HfVWSi6 (Fmm2)

This crystal was modelled from NbVWSi6 (Fmm2; itself made from WSi2 by substitution) by replacing Nb by Hf.

Method
The geometry is from r2SCAN (our DFT code, 500 eV cutoff) under symmetry constraints. Values from PBEsol (our DFT code) follow a separate relaxation.

Computing times, on virtual CPUs of a shared AMD EPYC server
Method | k-points | One run
r2SCAN (our DFT code) | 8×8×8 | 1.7 min on 1 CPU
PBEsol (our DFT code) | 8×8×8 | 70 s on 1 CPU
r2SCAN-L (VASP) | 8×8×8 | not given
r2SCAN+SOC (our DFT code) | 8×8×8 | 2.2 min on 2 CPUs
HSE06 (our DFT code) | 8×8×8 | 82 s on 8 CPUs
HSE12s (our DFT code) | 8×8×8 | 74 s on 8 CPUs
PBEsol+DMFT (w2dynamics) | 8×8×8 | not given
One run is the wall time to compute the 9-atom cell from scratch, at fixed geometry with those k-points, plus any analysis of its bands, orbitals and charges, which differs between methods. DMFT's k-points and times are for primitive cells, which can have fewer atoms, and one run covers its bands and all the iterations of its loop.

The resistivity is only the part that phonons cause in a perfect, ordered crystal, by the Boltzmann equation with harmonic phonons and no thermal expansion. In tests, half of 74 compounds measured 1.1 to 2 times r2SCAN's value, or 1.2 to 2.1 times PBEsol's, in part from their defects. A quarter measured more, carbides often several times as much, and a few about a third less than was computed. Spin-orbit coupling is left out, and can matter with Hf or W: in tests with Ta, W, Re, Ir and Pt, leaving it out put the resistivity 4 to 36% low. The mean over directions is the inverse of the mean conductivity, and is near a polycrystal's value.

Structure
The crystal is orthorhombic, Fmm2 (No. 42), with a = 4.590 Å, b = 8.034 Å, c = 13.676 Å. Its sites are Si 8c (0, 0.167, 0.4983), 8c (0, 0.332, 0.3291), 8c (0, 0.166, 0.1727); V 4a (0, 0, 0.3349); Hf 4a (0, 0, 0.9991); W 4a (0, 0, 0.6658).

Properties
Property | Method and value
Formation energy (eV/atom) | r2SCAN gives −0.288, PBEsol gives −0.437
Volume per atom (Å³) | r2SCAN gives 14.01, PBEsol gives 13.90
Resistivity from phonons at 300 K (mean over directions), in μΩ cm | r2SCAN gives 24.2, PBEsol gives 23.2
Bulk modulus (GPa) | PBEsol gives 180

It has no band gap in r2SCAN, and the states at the Fermi level are mainly Si p, V d and Hf d. It has none in HSE06 or HSE12s either. Dynamical mean-field theory (PBEsol+DMFT in w2dynamics; U = 4.9 eV and J = 0.64 eV on V d) describes the paramagnet at 600 K. Such results depend on U and J. The paramagnet is a Fermi liquid. It has a mass enhancement of 1.1 and no large unscreened d moment.

Stability
At 0 K, r2SCAN finds no imaginary vibration in a supercell of 576 atoms.